Cubic BaMgIn2 from first principles

BaMgIn2 was built from CaMgIn2 (Fm-3m) by replacing Ca by Ba.

Method
Structure relaxed by r2SCAN in the program VASP. Relaxed separately: PBEsol (Quantum ESPRESSO), the machine-learned potential SevenNet-0 and TPSS (VASP).

Computing times, on virtual CPUs of a shared Intel Xeon server
Method | k-points | One run
r2SCAN (VASP) | 7×7×7 | not given
r2SCAN (GPAW) | 7×7×7 | 85 s on 2 CPUs
PBEsol (Quantum ESPRESSO) | 7×7×7 | not given
TPSS (VASP) | 7×7×7 | not given
B1WC (VASP) | 3×3×3 | not given
HSE06 (VASP) | 3×3×3 | not given
SevenNet-0 | n/a | under 1 s on 1 CPU
One run is the wall time to compute the 4-atom cell from scratch, at fixed geometry with those k-points, plus any analysis of its bands, orbitals and charges, which differs between methods. Semilocal runs correct the energies, forces and stresses of B1WC (VASP) and HSE06 (VASP) for a coarse k-mesh, and a single run's time leaves them out.

Structure
The crystal is cubic (Fm-3m). Its primitive cell in POSCAR format:
BaMgIn2
1.0
0 3.9096 3.9096
3.9096 0 3.9096
3.9096 3.9096 0
Mg Ba In
1 1 2
Direct
0.5 0.5 0.5
0 0 0
0.25 0.25 0.25
0.75 0.75 0.75

Properties
Formation energy (eV/atom): r2SCAN gives −0.332, PBEsol gives −0.301, SevenNet-0 gives −0.256, TPSS gives −0.286
Volume per atom (Å³): r2SCAN gives 29.88, PBEsol gives 28.68, SevenNet-0 gives 30.75, TPSS gives 29.41
Bulk modulus (GPa): PBEsol gives 36
Shear modulus (GPa): PBEsol gives 6
Debye temperature from elasticity (K): PBEsol gives 115
Highest TO phonon at Γ (cm⁻¹): PBEsol gives 138, SevenNet-0 gives 110

It has no band gap in r2SCAN. It has none in HSE06 either.

Stability
At 0 K, PBEsol finds no imaginary vibration at the zone centre, though optPBE-vdW in the program VASP finds it unstable against strain.